Relaxed structures: TiHf2TaSe8

In TiHf2TaSe8, a fraction x of the Hf atoms was replaced by Zr. Every composition used one cell of 12 atoms with 2 of these sites, and the atoms and the lattice relaxed.

TiHf2TaSe8 (C2/m), relaxed in rev-vdW-DF2 (VASP):
{"group": "C2/m", "cell": {"a": 13.811, "b": 3.613, "c": 12.541, "beta": 117.17}, "sites": [["Hf", "4i", 0.0004, 0, 0.2535], ["Se", "4i", 0.1277, 0, 0.4853], ["Se", "4i", 0.1303, 0, 0.985], ["Se", "4i", 0.1306, 0.5, 0.7281], ["Se", "4i", 0.1312, 0.5, 0.2289], ["Ta", "2b", 0, 0.5, 0], ["Ti", "2d", 0, 0.5, 0.5]]}

TiHfZrTaSe8 (Cm), relaxed in rev-vdW-DF2 (VASP):
{"group": "Cm", "cell": {"a": 13.813, "b": 3.619, "c": 12.569, "beta": 117.28}, "sites": [["Hf", "2a", 0.4996, 0.5, 0.7464], ["Se", "2a", 0.1286, 0, 0.4871], ["Se", "2a", 0.1296, 0, 0.9848], ["Se", "2a", 0.1305, 0.5, 0.7283], ["Se", "2a", 0.1328, 0.5, 0.2281], ["Se", "2a", 0.3679, 0, 0.2729], ["Se", "2a", 0.3686, 0.5, 0.0131], ["Se", "2a", 0.3693, 0, 0.7709], ["Se", "2a", 0.3727, 0.5, 0.5147], ["Ta", "2a", 0.4998, 0, 0.0011], ["Ti", "2a", 0.0003, 0.5, 0.4993], ["Zr", "2a", 0.0004, 0, 0.2534]]}

TiZr2TaSe8 (C2/m), relaxed in r2SCAN+D3(BJ) (VASP):
{"group": "C2/m", "cell": {"a": 13.875, "b": 3.642, "c": 12.663, "beta": 117.41}, "sites": [["Se", "4i", 0.1257, 0, 0.486], ["Se", "4i", 0.1276, 0, 0.9853], ["Se", "4i", 0.129, 0.5, 0.726], ["Se", "4i", 0.1295, 0.5, 0.2263], ["Ta", "2b", 0, 0.5, 0], ["Ti", "2d", 0, 0.5, 0.5], ["Zr", "4i", 0.0007, 0, 0.2542]]}

TiZr2TaSe8 (C2/m), relaxed in rev-vdW-DF2 (VASP):
{"group": "C2/m", "cell": {"a": 13.815, "b": 3.625, "c": 12.594, "beta": 117.38}, "sites": [["Se", "4i", 0.1282, 0, 0.4871], ["Se", "4i", 0.1307, 0, 0.9867], ["Se", "4i", 0.1319, 0.5, 0.7274], ["Se", "4i", 0.1323, 0.5, 0.2283], ["Ta", "2b", 0, 0.5, 0], ["Ti", "2d", 0, 0.5, 0.5], ["Zr", "4i", 0.0004, 0, 0.2537]]}
